Relaxed structures: S

In pure S, one S atom in 27 (site 1 of 2) was replaced by Cd, Sn or Pt. All runs used one cell of 27 atoms, in which the atoms and the lattice relaxed.

S (P32), relaxed in r2SCAN+D3(BJ)+SOC (our DFT code):
{"group": "P3_2", "cell": {"a": 7.558, "c": 4.366}, "sites": [["S", "3a", 0, 0.1124, 0.3334], ["S", "3a", 0.2332, 0.6865, 0.093], ["S", "3a", 0.5467, 0.3133, 0.2402]]}

Pt substituting for S (site 1 of 2) in S (P32), 1 in 27, relaxed in r2SCAN+D3(BJ) (our DFT code):
27
Lattice="7.7072 0.2451 4.3288 -3.8648 6.5756 4.7032 -3.855 -6.07 3.9779" pbc="T T T"
S -0.242 0.787 1.493
Pt 1.485 0.165 2.898
S -3.286 1.784 4.199
S -0.242 -0.472 4.292
S 2.774 -1.301 4.39
S -0.841 4.483 4.836
S -1.068 -4.421 5.384
S -4.781 2.2 5.554
S 3.064 2.4 5.596
S -0.315 0.999 5.674
S -3.204 -1.233 5.938
S 4.287 -0.877 5.872
S 0.602 4.981 6.262
S 0.123 -3.147 6.565
S 4.099 3.412 7.03
S -3.812 3.115 7.14
S 3.923 -2.264 7.316
S 0.927 0.452 7.265
S -3.614 -2.612 7.418
S 0.008 3.952 7.886
S 0.688 -4.193 8.191
S -3.49 1.693 8.558
S -0.416 -0.192 8.703
S 3 -1.293 8.896
S 3.561 6.134 9.141
S -0.465 1.307 10.119
S 0.912 0.72 11.543

Pt substituting for S (site 1 of 2) in S (P32), 1 in 27, relaxed in rVV10 (our DFT code):
27
Lattice="7.7034 0.2624 4.3935 -3.8702 6.5927 4.8117 -3.8529 -6.0395 4.011" pbc="T T T"
S -0.274 0.803 1.512
Pt 1.479 0.159 2.943
S -3.305 1.797 4.274
S -0.276 -0.5 4.366
S 2.772 -1.347 4.453
S -0.864 4.488 4.947
S -1.076 -4.34 5.444
S -0.366 1.012 5.749
S -4.796 2.275 5.653
S 3.039 2.443 5.688
S -3.228 -1.174 6.032
S 4.308 -0.877 5.973
S 0.609 5.025 6.381
S 0.18 -3.086 6.654
S 4.103 3.465 7.135
S -3.77 3.198 7.251
S 3.958 -2.269 7.448
S 0.921 0.493 7.367
S -3.611 -2.582 7.541
S 0.079 3.949 8.03
S 0.69 -4.169 8.308
S -3.471 1.762 8.694
S -0.437 -0.141 8.842
S 2.971 -1.279 9.029
S 3.515 6.167 9.305
S -0.483 1.393 10.273
S 0.91 0.792 11.725

Pt substituting for S (site 1 of 2) in S (P32), 1 in 27, relaxed in r2SCAN+D3(BJ)+SOC (our DFT code):
27
Lattice="7.7079 0.2466 4.3288 -3.8652 6.5766 4.7053 -3.8555 -6.0684 3.9759" pbc="T T T"
S -0.242 0.787 1.493
Pt 1.488 0.167 2.898
S -3.287 1.787 4.201
S -0.242 -0.472 4.293
S 2.771 -1.296 4.386
S -0.84 4.482 4.836
S -1.073 -4.422 5.387
S -4.781 2.2 5.555
S 3.065 2.403 5.598
S -0.313 1.002 5.673
S -3.204 -1.231 5.937
S 4.287 -0.873 5.87
S 0.603 4.982 6.261
S 0.124 -3.148 6.565
S 4.1 3.415 7.032
S -3.813 3.114 7.144
S 3.923 -2.258 7.312
S 0.926 0.455 7.265
S -3.615 -2.611 7.416
S 0.008 3.956 7.887
S 0.689 -4.19 8.193
S -3.492 1.692 8.56
S -0.418 -0.188 8.703
S 3 -1.288 8.895
S 3.564 6.135 9.143
S -0.466 1.311 10.119
S 0.911 0.724 11.543

Pt substituting for S (site 1 of 2) in S (P32), 1 in 27, relaxed in HSE06+D3(BJ) (our DFT code):
27
Lattice="7.5835 0.2585 4.2762 -3.7877 6.5216 4.6427 -3.7949 -6.0188 3.911" pbc="T T T"
S -0.242 0.83 1.472
Pt 1.464 0.174 2.858
S -3.233 1.756 4.128
S -0.246 -0.514 4.22
S 2.755 -1.305 4.354
S -0.834 4.437 4.795
S -1.032 -4.332 5.295
S -4.7 2.211 5.482
S 3.011 2.409 5.509
S -0.341 0.978 5.58
S 4.219 -0.824 5.787
S -3.154 -1.21 5.863
S 0.6 4.958 6.185
S 0.167 -3.085 6.456
S 4.055 3.406 6.934
S -3.699 3.092 7.038
S 0.908 0.466 7.145
S 3.902 -2.235 7.22
S -3.544 -2.595 7.318
S 0.042 3.9 7.802
S 0.681 -4.164 8.075
S -3.439 1.65 8.45
S -0.417 -0.185 8.579
S 2.949 -1.289 8.768
S 3.493 6.114 9.03
S -0.464 1.314 9.975
S 0.904 0.724 11.387

Pt substituting for S (site 1 of 2) in S (P32), 1 in 27, relaxed in LDA (SIESTA):
27
Lattice="7.2842 0.2275 4.3282 -3.6555 6.0626 4.7099 -3.6378 -5.5776 3.9641" pbc="T T T"
S -0.331 0.789 1.491
Pt 1.402 0.147 2.89
S -3.067 1.604 4.109
S -0.329 -0.534 4.279
S 2.609 -1.293 4.42
S -0.894 4.186 4.956
S -1.05 -3.96 5.322
S 2.792 2.154 5.494
S -0.385 0.965 5.679
S 4.139 -0.827 5.942
S -3.037 -1.082 6.023
S 0.634 4.665 6.311
S 0.189 -2.711 6.518
S 3.829 3.223 6.932
S -3.518 3.007 7.059
S 0.976 0.429 7.228
S 3.746 -2.193 7.417
S -3.465 -2.482 7.503
S 0.157 3.508 7.923
S 0.695 -3.891 8.11
S -3.186 1.611 8.519
S -0.41 -0.202 8.691
S 2.738 -1.183 8.961
S 3.288 5.59 9.113
S 2.735 2.263 9.833
S -0.435 1.321 10.118
S 0.972 0.677 11.553
